Crystal record: CaLaNi2Pb2 (P-3m1)

This crystal was derived from CaLaCu2Ge2 (P-3m1) by replacing Ge by Pb, then replacing Cu by Ni.

The DFT code relaxed the cell in r2SCAN, with the DFT code's soft PAW datasets, plane waves to 500 eV, Gaussian smearing of 0.1 eV. A copy was also relaxed with the hybrid HSE06 and PBEsol.

Computing times, on virtual CPUs of a shared AMD EPYC server
Method | k-points | One run
r2SCAN | 10×10×5 | 56 s on 1 CPU
PBEsol | 10×10×5 | 36 s on 1 CPU
r2SCAN (second run) | 10×10×5 | 39 s on 1 CPU
HSE06 | 8×8×4 | 56 s on 4 CPUs
HISS | 8×8×4 | 52 s on 4 CPUs
PBEsol+DMFT (w2dynamics) | 8×8×4 | not given
One run is the wall time to compute the 6-atom cell from scratch, at fixed geometry with those k-points, plus any analysis of its bands, orbitals and charges, which differs between methods. DMFT's k-points and times are for primitive cells, which can have fewer atoms, and one run covers its bands and all the iterations of its loop.

A machine-learned potential finds that this structure, once disturbed, distorts and gains at least 45 meV per atom. The properties listed below are for a state with no moment on Ni. HSE06 tends to make a metal's bands too wide and its moments too large, so a GGA is often nearer to measurement. The density of states is a broadened average over interpolated bands, and can be 20% or more from the value at the Fermi level itself.

Property | Method and value
Formation energy (eV/atom) | r2SCAN gives −0.373, HSE06 gives −0.376, PBEsol gives −0.330
Volume per atom (Å³) | r2SCAN gives 23.11, HSE06 gives 22.87, PBEsol gives 22.14
Bulk modulus (GPa) | PBEsol gives 67
Density of states at E_F (states/eV per atom) | r2SCAN gives 0.78, HSE06 gives 0.55, PBEsol gives 0.72
Shear modulus (GPa) | PBEsol gives 29
Debye temperature from elasticity (K) | PBEsol gives 215

It has no band gap in r2SCAN, and the states at the Fermi level are mainly Ni d and Pb p. It has none in HSE06 or HISS either. Dynamical mean-field theory (PBEsol+DMFT in w2dynamics; U = 8.5 eV and J = 0.93 eV on Ni d; no 4f states) describes the paramagnet at 600 K. Such results depend on U and J. The paramagnet is a Fermi liquid. It has a mass enhancement of 1.4 and no large unscreened d moment.

At 0 K, PBEsol finds no imaginary vibration at the zone centre, though the machine-learned potential MACE-MPA-0 finds it unstable, with imaginary vibration in a supercell of 48 atoms (down to 27i cm⁻¹).

Trigonal, P-3m1 (No. 164), with a = 4.619 Å, c = 7.504 Å
Ca 1a (0, 0, 0)
Ni 2d (1/3, 2/3, 0.226)
Pb 2d (2/3, 1/3, 0.226)
La 1b (0, 0, 1/2)